Relaxed structures: BaSnF6

Films of BaSnF6 with (11-20) faces were cut to different thicknesses. Each has the bulk's composition, and bare surfaces. The in-plane lattice was held at the bulk's, and all atoms relaxed.

BaSnF6 (R-3), relaxed in PBE (GPAW):
{"group": "R-3", "cell": {"a": 7.616, "c": 7.525}, "sites": [["Ba", "3a", 0, 0, 0], ["F", "18f", 0.089, 0.2353, 0.664], ["Sn", "3b", 0, 0, 0.5]]}

The (11-20) surface of BaSnF6 (R-3), 3.8 Å film, relaxed in PBE (GPAW):
8
Lattice="5.0624 0.0001 0 -1.3335 6.5366 0 0 0 15.9051" pbc="T T F"
F 3.609 1.008 6.612
F 0.121 5.528 6.612
Sn 2.531 0 7.953
F 1.371 1.663 7.952
Ba -0.667 3.268 7.953
F 2.358 4.873 7.953
F 3.608 1.009 9.293
F 0.12 5.528 9.293

The (11-20) surface of BaSnF6 (R-3), 7.6 Å film, relaxed in PBE (GPAW):
16
Lattice="5.0624 0.0001 0 -1.3335 6.5366 0 0 0 19.7134" pbc="T T F"
F 3.744 0.984 6.549
F -0.019 5.555 6.551
Sn 2.531 0 7.752
F 1.535 1.745 7.809
F 2.194 4.792 7.803
Ba -0.667 3.268 8.159
F 3.713 0.738 9.227
F 0.02 5.796 9.23
F 0.682 2.53 10.486
F 3.042 4.009 10.484
Ba 0.001 0 11.554
F 2.861 1.524 11.905
F 0.868 5.013 11.91
Sn 1.864 3.268 11.962
F 0.651 2.285 13.164
F 3.081 4.25 13.163

The (11-20) surface of BaSnF6 (R-3), 11.4 Å film, relaxed in PBE (GPAW):
24
Lattice="5.0624 0.0001 0 -1.3335 6.5366 0 0 0 23.5217" pbc="T T F"
F 3.724 0.964 6.533
F -0.036 5.597 6.558
Sn 2.531 0.001 7.784
F 1.565 1.77 7.83
F 2.161 4.768 7.773
Ba 4.391 3.271 8.026
F 3.751 0.726 9.217
F 0.017 5.793 9.241
F 0.554 2.576 10.429
F 3.118 3.983 10.385
F 2.642 1.438 11.729
Ba 0 0 11.761
Sn 1.864 3.268 11.761
F 1.087 5.098 11.793
F 0.611 2.554 13.137
F 3.175 3.961 13.093
F 3.712 0.744 14.28
F -0.022 5.81 14.305
Ba -0.663 3.266 15.495
F 1.568 1.769 15.748
F 2.163 4.766 15.692
Sn 1.197 6.535 15.737
F 3.765 0.94 16.963
F 0.004 5.573 16.989
